Li7Zn (P-6m2)

Li7Zn was built from Li (P63/mmc) by replacing 12.5% of the Li by Zn in an ordered pattern.

We optimised the atoms and lattice with plane-wave PBEsol in Quantum ESPRESSO, keeping the symmetry. For comparison we relaxed it with the machine-learned potential PET-OMAD-S.

Computing times, on virtual CPUs of a shared server
Method | k-points | One run
PBEsol (Quantum ESPRESSO) | 7×7×7 | 2.7 min on 2 CPUs
revTPSS (VASP) | 7×7×7 | not given
PET-OMAD-S | n/a | under 1 s on 1 CPU
One run is the wall time to compute the 8-atom cell from scratch, at fixed geometry with those k-points, plus any analysis of its bands, orbitals and charges, which differs between methods.

The density of states is a broadened average over interpolated bands, and can be 20% or more from the value at the Fermi level itself. PBEsol: This metal's shear constants change too much with the k-mesh or smearing to give.

Method | Formation energy (eV/atom) | Volume per atom (Å³) | Bulk modulus (GPa) | Density of states within 0.4 eV of E_F (states/eV per atom)
PBEsol | −0.027 | 17.57 | 19 | 0.42
PET-OMAD-S | −0.032 | 17.60 | 17 | n/a

It has no band gap in PBEsol.

At 0 K, PET-OMAD-S finds no imaginary vibration in a supercell of 64 atoms.

Hexagonal, P-6m2 (No. 187), with a = 5.812 Å, c = 4.806 Å
Zn 1a (0, 0, 0)
Li 3j (0.0018, 0.5009, 0), 3k (0.1594, 0.3187, 1/2), 1f (2/3, 1/3, 1/2)